Orthorhombic Sc2Se2Te from first principles

The starting structure is a calculated one, made by putting other elements into a structure from the Materials Project or the Crystallography Open Database and relaxing it with the learned potential PET-OMat.

We optimised the atoms and lattice with plane-wave HSE06 in our DFT code, keeping the symmetry. We then ran TM (VASP) on the result. For comparison we relaxed it with r2SCAN (our DFT code) and the machine-learned potential PET-OMAD-S.

Computing times, on virtual CPUs of a shared AMD EPYC server
Method | k-points | One run
HSE06 (our DFT code) | 6×6×6 | 50 s on 4 CPUs
HSE06 (VASP) | 4×4×4 | not given
r2SCAN (our DFT code) | 6×6×6 | 36 s on 1 CPU
r2SCAN (our DFT code, second run) | 6×6×6 | 42 s on 1 CPU
TM (VASP) | 6×6×6 | not given
HSEsol (our DFT code) | 4×4×4 | 75 s on 1 CPU
PET-OMAD-S | n/a | under 1 s on 1 CPU
One run is the wall time to compute the 5-atom cell from scratch, at fixed geometry with those k-points, plus any analysis of its bands, orbitals and charges, which differs between methods. Semilocal runs correct the energies, forces and stresses of HSE06 (VASP) and HSEsol (our DFT code) for a coarse k-mesh, and a single run's time leaves them out.

Spin-orbit coupling is left out of the properties listed below, though the crystal holds Te. TM is Tao and Mo's meta-GGA, which comes from an expansion of the density matrix. TM typically makes a semiconductor's gap 1.0 eV too narrow.

The crystal is orthorhombic, Immm (No. 71), with a = 3.970 Å, b = 5.366 Å, c = 12.664 Å. Its sites are Sc 4i (0, 0, 0.1673); Se 4j (0, 1/2, 0.1893); Te 2b (1/2, 0, 0). Sc has 4 Se at 2.69 to 2.70 and 2 Te at 2.90 Å.

Property | Method and value
Band gap (eV) | HSE06 gives 1.45, r2SCAN gives 1.01, TM gives 0.82
Formation energy (eV/atom) | HSE06 gives −1.767, r2SCAN gives −1.780, PET-OMAD-S gives −1.532
Volume per atom (Å³) | HSE06 gives 26.98, r2SCAN gives 27.05, PET-OMAD-S gives 25.75
Bulk modulus (GPa) | PET-OMAD-S gives 42
Harmonic-mean electron mass (m_e) | r2SCAN gives 0.595, TM gives 0.578
Harmonic-mean hole mass (m_e) | r2SCAN gives 0.26, TM gives 0.25
Shear modulus (GPa) | PET-OMAD-S gives 30
Debye temperature from elasticity (K) | PET-OMAD-S gives 279
Highest TO phonon at Γ (cm⁻¹) | PET-OMAD-S gives 251

In HSE06 the gap is indirect; the valence edge is mainly Te p and Se p. PBEsol in our DFT code disagrees on the band gap, giving 0.38 eV.

At 0 K, PBEsol in our DFT code finds no imaginary vibration at the zone centre.